Relaxed structures: Ta3Nb3C2N4

Biaxial strain was applied to Ta3Nb3C2N4 in the (010) plane. Positive strain is tensile. Indices refer to the conventional cell of the ordered crystal (Pm). The atoms and the rest of the lattice relaxed, so that the only stress is the imposed one.

Ta3Nb3C2N4 (Pm), -0.5% biaxial strain in the (010) plane, relaxed in PBE (VASP):
{"group": "Pm", "cell": {"a": 5.197, "b": 5.881, "c": 5.273, "beta": 119.46}, "sites": [["C", "1a", 0.3925, 0, 0.0007], ["C", "1b", 0.3937, 0.5, 0.0007], ["N", "1a", 0.0006, 0, 0.3904], ["N", "1a", 0.6133, 0, 0.6084], ["N", "1b", 0.0004, 0.5, 0.3919], ["N", "1b", 0.6114, 0.5, 0.6069], ["Nb", "1b", 0.9927, 0.5, 0.0001], ["Nb", "2c", 0.3348, 0.2505, 0.6683], ["Ta", "1a", 0.9925, 0, 0.0001], ["Ta", "2c", 0.6666, 0.2505, 0.332]]}

Ta3Nb3C2N4 (Pm), -1% biaxial strain in the (010) plane, relaxed in PBE (VASP):
{"group": "Pm", "cell": {"a": 5.171, "b": 5.894, "c": 5.247, "beta": 119.46}, "sites": [["C", "1a", 0.3933, 0, 0.0006], ["C", "1b", 0.3944, 0.5, 0.0006], ["N", "1a", 0.0008, 0, 0.3913], ["N", "1a", 0.6124, 0, 0.6077], ["N", "1b", 0.0005, 0.5, 0.3926], ["N", "1b", 0.6107, 0.5, 0.6063], ["Nb", "1b", 0.9928, 0.5, 0.0001], ["Nb", "2c", 0.3347, 0.2505, 0.6682], ["Ta", "1a", 0.9925, 0, 0.0001], ["Ta", "2c", 0.6666, 0.2504, 0.3321]]}

Ta3Nb3C2N4 (Pm), -1.5% biaxial strain in the (010) plane, relaxed in PBE (VASP):
{"group": "Pm", "cell": {"a": 5.145, "b": 5.908, "c": 5.22, "beta": 119.46}, "sites": [["C", "1a", 0.3942, 0, 0.0006], ["C", "1b", 0.395, 0.5, 0.0005], ["N", "1a", 0.0009, 0, 0.3922], ["N", "1a", 0.6115, 0, 0.6069], ["N", "1b", 0.0006, 0.5, 0.3934], ["N", "1b", 0.6099, 0.5, 0.6057], ["Nb", "1b", 0.9928, 0.5, 0.0001], ["Nb", "2c", 0.3346, 0.2505, 0.6681], ["Ta", "1a", 0.9926, 0, 0.0001], ["Ta", "2c", 0.6667, 0.2504, 0.3323]]}

Ta3Nb3C2N4 (Pm), -1.5% biaxial strain in the (010) plane, other dimensions held, relaxed in PBE (VASP):
{"group": "Pm", "cell": {"a": 5.145, "b": 5.868, "c": 5.22, "beta": 119.46}, "sites": [["C", "1a", 0.394, 0, 0.0005], ["C", "1b", 0.3949, 0.5, 0.0004], ["N", "1a", 0.001, 0, 0.3921], ["N", "1a", 0.6115, 0, 0.607], ["N", "1b", 0.0007, 0.5, 0.3933], ["N", "1b", 0.61, 0.5, 0.6058], ["Nb", "1b", 0.9929, 0.5, 0.0001], ["Nb", "2c", 0.3346, 0.2505, 0.668], ["Ta", "1a", 0.9926, 0, 0.0001], ["Ta", "2c", 0.6666, 0.2504, 0.3323]]}
